Relaxed structures: BaSrZrSnO6

Biaxial strain was applied to BaSrZrSnO6 in the (001) plane. Positive strain is tensile. The atoms and the rest of the lattice relaxed, so that the only stress is the imposed one.

BaSrZrSnO6 (F-43m), unstable to distortion according to a learned potential, relaxed in PBEsol (GPAW):
{"group": "F-43m", "cell": {"a": 8.238}, "sites": [["Ba", "4d", 0.25, 0.25, 0.75], ["O", "24f", 0, 0, 0.2491], ["Sn", "4a", 0, 0, 0], ["Sr", "4c", 0.25, 0.25, 0.25], ["Zr", "4b", 0, 0, 0.5]]}

BaSrZrSnO6 (F-43m), -0.8% biaxial strain in the (001) plane, relaxed in PBEsol (GPAW):
{"group": "I-4m2", "cell": {"a": 5.778, "c": 8.276}, "sites": [["Ba", "2d", 0, 0.5, 0.75], ["O", "4e", 0, 0, 0.2493], ["O", "8g", 0.249, 0.249, 0], ["Sn", "2a", 0, 0, 0], ["Sr", "2c", 0, 0.5, 0.25], ["Zr", "2b", 0, 0, 0.5]]}

BaSrZrSnO6 (F-43m), +0.8% biaxial strain in the (001) plane, relaxed in PBEsol (GPAW):
{"group": "I-4m2", "cell": {"a": 5.872, "c": 8.201}, "sites": [["Ba", "2d", 0, 0.5, 0.75], ["O", "4e", 0, 0, 0.249], ["O", "8g", 0.2493, 0.2493, 0], ["Sn", "2a", 0, 0, 0], ["Sr", "2c", 0, 0.5, 0.25], ["Zr", "2b", 0, 0, 0.5]]}

BaSrZrSnO6 (F-43m), +1.6% biaxial strain in the (001) plane, relaxed in PBEsol (GPAW):
{"group": "I-4m2", "cell": {"a": 5.918, "c": 8.167}, "sites": [["Ba", "2d", 0, 0.5, 0.75], ["O", "4e", 0, 0, 0.2489], ["O", "8g", 0.2495, 0.2495, 0], ["Sn", "2a", 0, 0, 0], ["Sr", "2c", 0, 0.5, 0.25], ["Zr", "2b", 0, 0, 0.5]]}

BaSrZrSnO6 (F-43m), +1.6% biaxial strain in the (001) plane, other dimensions held, relaxed in PBEsol (GPAW):
{"group": "I-4m2", "cell": {"a": 5.918, "c": 8.238}, "sites": [["Ba", "2d", 0, 0.5, 0.75], ["O", "4e", 0, 0, 0.249], ["O", "8g", 0.2494, 0.2494, 0], ["Sn", "2a", 0, 0, 0], ["Sr", "2c", 0, 0.5, 0.25], ["Zr", "2b", 0, 0, 0.5]]}
